Relaxed structures: Sr2Li2CoO2S2

A uniaxial stress strained Sr2Li2CoO2S2 along [001]. Positive strain is tensile. The atoms and the rest of the lattice relaxed, so that the only stress is the imposed one.

Sr2Li2CoO2S2 (I4/mmm), spin-polarized, relaxed in r2SCAN (VASP):
{"group": "I4/mmm", "cell": {"a": 3.933, "c": 18.783}, "sites": [["Co", "2a", 0, 0, 0], ["Li", "4d", 0, 0.5, 0.25], ["O", "4c", 0, 0.5, 0], ["S", "4e", 0, 0, 0.1738], ["Sr", "4e", 0, 0, 0.4095]]}

Sr2Li2CoO2S2 (I4/mmm), -0.75% uniaxial strain along [001], spin-polarized, relaxed in PBEsol (our DFT code):
{"group": "I4/mmm", "cell": {"a": 3.819, "c": 18.924}, "sites": [["Co", "2a", 0, 0, 0], ["Li", "4d", 0, 0.5, 0.25], ["O", "4c", 0, 0.5, 0], ["S", "4e", 0, 0, 0.1733], ["Sr", "4e", 0, 0, 0.4083]]}

Sr2Li2CoO2S2 (I4/mmm), -0.75% uniaxial strain along [001], spin-polarized, relaxed in r2SCAN (VASP):
{"group": "I4/mmm", "cell": {"a": 3.938, "c": 18.642}, "sites": [["Co", "2a", 0, 0, 0], ["Li", "4d", 0, 0.5, 0.25], ["O", "4c", 0, 0.5, 0], ["S", "4e", 0, 0, 0.1739], ["Sr", "4e", 0, 0, 0.4092]]}

Sr2Li2CoO2S2 (I4/mmm), +0.75% uniaxial strain along [001], spin-polarized, relaxed in PBEsol (our DFT code):
{"group": "I4/mmm", "cell": {"a": 3.807, "c": 19.21}, "sites": [["Co", "2a", 0, 0, 0], ["Li", "4d", 0, 0.5, 0.25], ["O", "4c", 0, 0.5, 0], ["S", "4e", 0, 0, 0.1732], ["Sr", "4e", 0, 0, 0.4087]]}

Sr2Li2CoO2S2 (I4/mmm), +0.75% uniaxial strain along [001], spin-polarized, relaxed in r2SCAN (VASP):
{"group": "I4/mmm", "cell": {"a": 3.928, "c": 18.923}, "sites": [["Co", "2a", 0, 0, 0], ["Li", "4d", 0, 0.5, 0.25], ["O", "4c", 0, 0.5, 0], ["S", "4e", 0, 0, 0.1737], ["Sr", "4e", 0, 0, 0.4097]]}

Sr2Li2CoO2S2 (I4/mmm), +1.5% uniaxial strain along [001], spin-polarized, relaxed in PBEsol (our DFT code):
{"group": "I4/mmm", "cell": {"a": 3.802, "c": 19.353}, "sites": [["Co", "2a", 0, 0, 0], ["Li", "4d", 0, 0.5, 0.25], ["O", "4c", 0, 0.5, 0], ["S", "4e", 0, 0, 0.1732], ["Sr", "4e", 0, 0, 0.409]]}

Sr2Li2CoO2S2 (I4/mmm), +1.5% uniaxial strain along [001], spin-polarized, relaxed in r2SCAN (VASP):
{"group": "I4/mmm", "cell": {"a": 3.924, "c": 19.064}, "sites": [["Co", "2a", 0, 0, 0], ["Li", "4d", 0, 0.5, 0.25], ["O", "4c", 0, 0.5, 0], ["S", "4e", 0, 0, 0.1736], ["Sr", "4e", 0, 0, 0.41]]}

Sr2Li2CoO2S2 (I4/mmm), +1.5% uniaxial strain along [001], other dimensions held, spin-polarized, relaxed in PBEsol (our DFT code):
{"group": "I4/mmm", "cell": {"a": 3.813, "c": 19.353}, "sites": [["Co", "2a", 0, 0, 0], ["Li", "4d", 0, 0.5, 0.25], ["O", "4c", 0, 0.5, 0], ["S", "4e", 0, 0, 0.1732], ["Sr", "4e", 0, 0, 0.409]]}

Sr2Li2CoO2S2 (I4/mmm), +1.5% uniaxial strain along [001], other dimensions held, spin-polarized, relaxed in r2SCAN (VASP):
{"group": "I4/mmm", "cell": {"a": 3.933, "c": 19.064}, "sites": [["Co", "2a", 0, 0, 0], ["Li", "4d", 0, 0.5, 0.25], ["O", "4c", 0, 0.5, 0], ["S", "4e", 0, 0, 0.1736], ["Sr", "4e", 0, 0, 0.4101]]}
